Relaxed structures: BiSb3As4Se4

In BiSb3As4Se4, every Se atom was replaced by S or Te. Each began in the structure of BiSb3As4Se4, and the atoms and the lattice relaxed within its symmetry.

BiSb3As4Se4 (Cm), unstable to distortion according to a learned potential, relaxed in vdW-DF2 (VASP):
{"group": "Cm", "cell": {"a": 21.918, "b": 5.84, "c": 6.15, "beta": 104.98}, "sites": [["As", "2a", 0.008, 0, 0.2149], ["As", "2a", 0.0108, 0.5, 0.7149], ["As", "2a", 0.4887, 0.5, 0.7891], ["As", "2a", 0.4887, 0, 0.2876], ["Bi", "2a", 0.1449, 0, 0.3336], ["Sb", "2a", 0.1445, 0.5, 0.8315], ["Sb", "2a", 0.3555, 0.5, 0.6697], ["Sb", "2a", 0.3556, 0, 0.1695], ["Se", "2a", 0.1721, 0, 0.9099], ["Se", "2a", 0.1746, 0.5, 0.4335], ["Se", "2a", 0.3283, 0, 0.5724], ["Se", "2a", 0.3283, 0.5, 0.0731]]}

BiSb3As4S4 (Cm), unstable to distortion according to a learned potential, relaxed in rev-vdW-DF2 (Quantum ESPRESSO):
{"group": "Cm", "cell": {"a": 20.199, "b": 5.495, "c": 5.63, "beta": 105.34}, "sites": [["As", "2a", 0.007, 0, 0.7808], ["As", "2a", 0.0103, 0.5, 0.2876], ["As", "2a", 0.4893, 0, 0.7049], ["As", "2a", 0.4897, 0.5, 0.2035], ["Bi", "2a", 0.1512, 0, 0.932], ["S", "2a", 0.1725, 0, 0.4265], ["S", "2a", 0.1739, 0.5, 0.9024], ["S", "2a", 0.3283, 0, 0.0984], ["S", "2a", 0.3284, 0.5, 0.5988], ["Sb", "2a", 0.1514, 0.5, 0.4377], ["Sb", "2a", 0.3488, 0, 0.5636], ["Sb", "2a", 0.3492, 0.5, 0.0637]]}

BiSb3As4S4 (Cm), unstable to distortion according to a learned potential, relaxed in vdW-DF2 (VASP):
{"group": "Cm", "cell": {"a": 21.456, "b": 5.679, "c": 5.979, "beta": 106.11}, "sites": [["As", "2a", 0.0096, 0, 0.7962], ["As", "2a", 0.0116, 0.5, 0.3006], ["As", "2a", 0.4877, 0, 0.6936], ["As", "2a", 0.4878, 0.5, 0.1924], ["Bi", "2a", 0.1504, 0, 0.9517], ["S", "2a", 0.171, 0, 0.4166], ["S", "2a", 0.1728, 0.5, 0.8918], ["S", "2a", 0.3288, 0, 0.1062], ["S", "2a", 0.3293, 0.5, 0.6059], ["Sb", "2a", 0.1491, 0.5, 0.4514], ["Sb", "2a", 0.3509, 0, 0.5473], ["Sb", "2a", 0.3509, 0.5, 0.0463]]}

BiSb3As4Te4 (Cm), unstable to distortion according to a learned potential, relaxed in rev-vdW-DF2 (Quantum ESPRESSO):
{"group": "Cm", "cell": {"a": 21.42, "b": 5.89, "c": 6.037, "beta": 104.71}, "sites": [["As", "2a", 0.0019, 0, 0.2129], ["As", "2a", 0.0074, 0.5, 0.7146], ["As", "2a", 0.4925, 0, 0.2908], ["As", "2a", 0.493, 0.5, 0.7941], ["Bi", "2a", 0.1369, 0, 0.3394], ["Sb", "2a", 0.1396, 0.5, 0.8325], ["Sb", "2a", 0.3612, 0, 0.1652], ["Sb", "2a", 0.3613, 0.5, 0.6634], ["Te", "2a", 0.1758, 0, 0.8971], ["Te", "2a", 0.1784, 0.5, 0.4066], ["Te", "2a", 0.3256, 0.5, 0.0905], ["Te", "2a", 0.3265, 0, 0.5929]]}

BiSb3As4Te4 (Cm), unstable to distortion according to a learned potential, relaxed in vdW-DF2 (VASP):
{"group": "Cm", "cell": {"a": 22.74, "b": 6.123, "c": 6.428, "beta": 103.78}, "sites": [["As", "2a", 0.0059, 0, 0.2023], ["As", "2a", 0.0096, 0.5, 0.7026], ["As", "2a", 0.4899, 0.5, 0.7991], ["As", "2a", 0.4901, 0, 0.297], ["Bi", "2a", 0.1367, 0, 0.3162], ["Sb", "2a", 0.1374, 0.5, 0.8125], ["Sb", "2a", 0.3626, 0.5, 0.6872], ["Sb", "2a", 0.3629, 0, 0.188], ["Te", "2a", 0.1725, 0, 0.8931], ["Te", "2a", 0.1756, 0.5, 0.411], ["Te", "2a", 0.328, 0.5, 0.0951], ["Te", "2a", 0.3287, 0, 0.5959]]}

BiSb3As4Te4 (Cm), held on the lattice of BiSb3As4Se4, relaxed in r2SCAN+D3(BJ) (VASP):
{"group": "Cm", "cell": {"a": 20.744, "b": 5.595, "c": 5.761, "beta": 105.7}, "sites": [["As", "2a", 0.0044, 0.5, 0.7582], ["As", "2a", 0.4961, 0.5, 0.2505], ["As", "2a", 0.4964, 0, 0.3176], ["As", "2a", 0.4969, 0.5, 0.821], ["Bi", "2a", 0.1325, 0, 0.358], ["Sb", "2a", 0.138, 0.5, 0.867], ["Sb", "2a", 0.365, 0, 0.1266], ["Sb", "2a", 0.3655, 0.5, 0.624], ["Te", "2a", 0.1793, 0, 0.8887], ["Te", "2a", 0.1811, 0.5, 0.3872], ["Te", "2a", 0.3218, 0.5, 0.0481], ["Te", "2a", 0.3229, 0, 0.5531]]}

BiSb3As4Te4 (Cm), held on the lattice of BiSb3As4Se4, relaxed in rev-vdW-DF2 (Quantum ESPRESSO):
{"group": "Cm", "cell": {"a": 20.772, "b": 5.638, "c": 5.785, "beta": 105.73}, "sites": [["As", "2a", 0.0029, 0.5, 0.76], ["As", "2a", 0.4945, 0.5, 0.2523], ["As", "2a", 0.4978, 0, 0.3152], ["As", "2a", 0.4983, 0.5, 0.8193], ["Bi", "2a", 0.1324, 0, 0.3606], ["Sb", "2a", 0.138, 0.5, 0.869], ["Sb", "2a", 0.3649, 0, 0.1217], ["Sb", "2a", 0.3654, 0.5, 0.619], ["Te", "2a", 0.1814, 0, 0.8944], ["Te", "2a", 0.1829, 0.5, 0.393], ["Te", "2a", 0.3203, 0.5, 0.0451], ["Te", "2a", 0.3213, 0, 0.5503]]}

BiSb3As4Te4 (Cm), held on the lattice of BiSb3As4Se4, relaxed in vdW-DF2 (VASP):
{"group": "Cm", "cell": {"a": 21.91, "b": 5.841, "c": 6.151, "beta": 104.86}, "sites": [["As", "2a", 0.0015, 0, 0.2493], ["As", "2a", 0.0074, 0.5, 0.7554], ["As", "2a", 0.4941, 0, 0.3277], ["As", "2a", 0.4941, 0.5, 0.8281], ["Bi", "2a", 0.1353, 0, 0.3451], ["Sb", "2a", 0.1384, 0.5, 0.8512], ["Sb", "2a", 0.364, 0, 0.1558], ["Sb", "2a", 0.3641, 0.5, 0.6524], ["Te", "2a", 0.1771, 0, 0.8598], ["Te", "2a", 0.1801, 0.5, 0.3521], ["Te", "2a", 0.3213, 0.5, 0.0586], ["Te", "2a", 0.3225, 0, 0.5645]]}
